Magnetic moments of Li12EuZn (Fm-3c)

The starting structure is that of LaZn13 (Fm-3c), with La replaced by Eu, and the Zn on one of its sites replaced by Li.

Method
VASP relaxed the atoms and the lattice in PBE+U, with PBE PAW potentials (Li_sv, Zn, Eu), a 520 eV cutoff, Gaussian smearing of 0.1 eV, U = 6 eV on Eu f and 4×4×4 k-points along the computed cell's own vectors. The spins are collinear and spin–orbit coupling is left out, so no moment has an orbital part. An atom's moment is the part within a sphere round it, so the atoms' moments needn't add up to the cell's. In a test, a search of spin orders like the one below ended with antiparallel spins for three in four known antiferromagnets, and with parallel ones for seven in eight ferromagnets.

Computing times, on virtual CPUs of a shared Intel Xeon server
Method | k-points | Work | Runs | Total CPU time
PBE+U (VASP) | 4×4×4 | 1 cell of 28 atoms, relaxed | 3 | 98 min
A total includes any relaxation, mostly from another method's geometry, and further runs for band edges, spin states, other properties or references, whose cells and meshes can differ.

The PBE+U formation energy is against the pure elements, each relaxed by the same method, and has no fitted corrections. In a test on known compounds, such values lay typically 0.05 eV per atom from measured enthalpies, and over 0.18 in one case of ten. It doesn't show whether the crystal is stable against other compounds.

Results
Property | Method and value
Net spin moment of the 28-atom cell | PBE+U gives 14.91 μB
Formation energy | PBE+U gives −0.014 eV/atom
Volume | PBE+U gives 21.99 Å³ per atom

In PBE+U the state given has parallel spins, and no gap or one of under 0.1 eV. Its spins started with sizes of 7 μB on Eu. The crystal was first relaxed from a start with parallel spins, and one other pattern of signs was then tried at that geometry. The first state is the one given. The other had antiparallel spins that cancel, and lay within 1 meV per atom of Eu of it, above or below. So small a difference leaves the true order open. The relaxation kept the symmetry of the atoms and their starting spins. Any distortions of under 0.02 Å were then averaged out.

Structure
The crystal is cubic (Fm-3c). Its 28-atom cell in POSCAR format:
Li12EuZn
1.0
0 6.7518 6.7518
6.7518 0 6.7518
6.7518 6.7518 0
Li Zn Eu
24 2 2
Direct
0.7915 0.5581 0.2085
0.2085 0.4419 0.7915
0.5581 0.7915 0.4419
0.4419 0.2085 0.5581
0.2915 0.9419 0.7085
0.7085 0.0581 0.2915
0.9419 0.2915 0.0581
0.0581 0.7085 0.9419
0.2085 0.7915 0.5581
0.7915 0.2085 0.4419
0.4419 0.5581 0.7915
0.5581 0.4419 0.2085
0.7085 0.2915 0.9419
0.2915 0.7085 0.0581
0.0581 0.9419 0.2915
0.9419 0.0581 0.7085
0.5581 0.2085 0.7915
0.4419 0.7915 0.2085
0.7915 0.4419 0.5581
0.2085 0.5581 0.4419
0.9419 0.7085 0.2915
0.0581 0.2915 0.7085
0.2915 0.0581 0.9419
0.7085 0.9419 0.0581
0.5 0.5 0.5
0 0 0
0.25 0.25 0.25
0.75 0.75 0.75

Spin moments in μB, in the same order of atoms:
PBE+U: 0.00 0.00 0.00 0.00 0.00 0.00 0.00 0.00 0.00 0.00 0.00 0.00 0.00 0.00 0.00 0.00 0.00 0.00 0.00 0.00 0.00 0.00 0.00 0.00 0.00 0.00 6.78 6.78